CuFeF4 (Cmmm)

The starting structure is that of MnF2 (P4_2/mnm), with Mn replaced by equal parts of Cu and Fe in one ordered arrangement.

We optimised the atoms and lattice with plane-wave PBEsol in Quantum ESPRESSO, keeping the symmetry. We then ran rSCAN (VASP) and PBE (VASP) on the result.

Computing times, on virtual CPUs of a shared server
Method | k-points | One run
PBEsol (Quantum ESPRESSO) | 8×8×12 | 1.8 min on 8 CPUs
rSCAN (VASP) | 8×8×12 | not given
One run is the wall time to compute the 6-atom cell from scratch, at fixed geometry with those k-points, plus any analysis of its bands, orbitals and charges, which differs between methods.

A machine-learned potential finds that this structure, once disturbed, distorts and gains at least 12 meV per atom. The density of states is a broadened average over interpolated bands, and can be 20% or more from the value at the Fermi level itself. The orbitals' densities at the program's own Fermi level add up to more than the PBEsol density of states. Two such values in three are over 10% too low, and some by half. PBEsol often misses the gap of magnetic compounds like this one. The spins were started parallel, and another order may lie lower.

Orthorhombic, Cmmm (No. 65), with a = 6.619 Å, b = 6.844 Å, c = 3.110 Å
F 4i (0, 0.308, 0), 4h (0.207, 0, 1/2)
Fe 2c (0, 1/2, 1/2)
Cu 2a (0, 0, 0)

Formation energy (eV/atom): PBEsol gives −1.766
Spin moment per atom (μB): PBEsol gives 0.83, rSCAN gives 0.83, PBE gives 0.83
Volume per atom (Å³): PBEsol gives 11.74
Density of states at E_F (states/eV per atom): PBEsol gives 0.55, rSCAN gives 0.74, PBE gives 0.63

It has no band gap in PBEsol, and the states at the Fermi level are mainly Cu d and Fe d.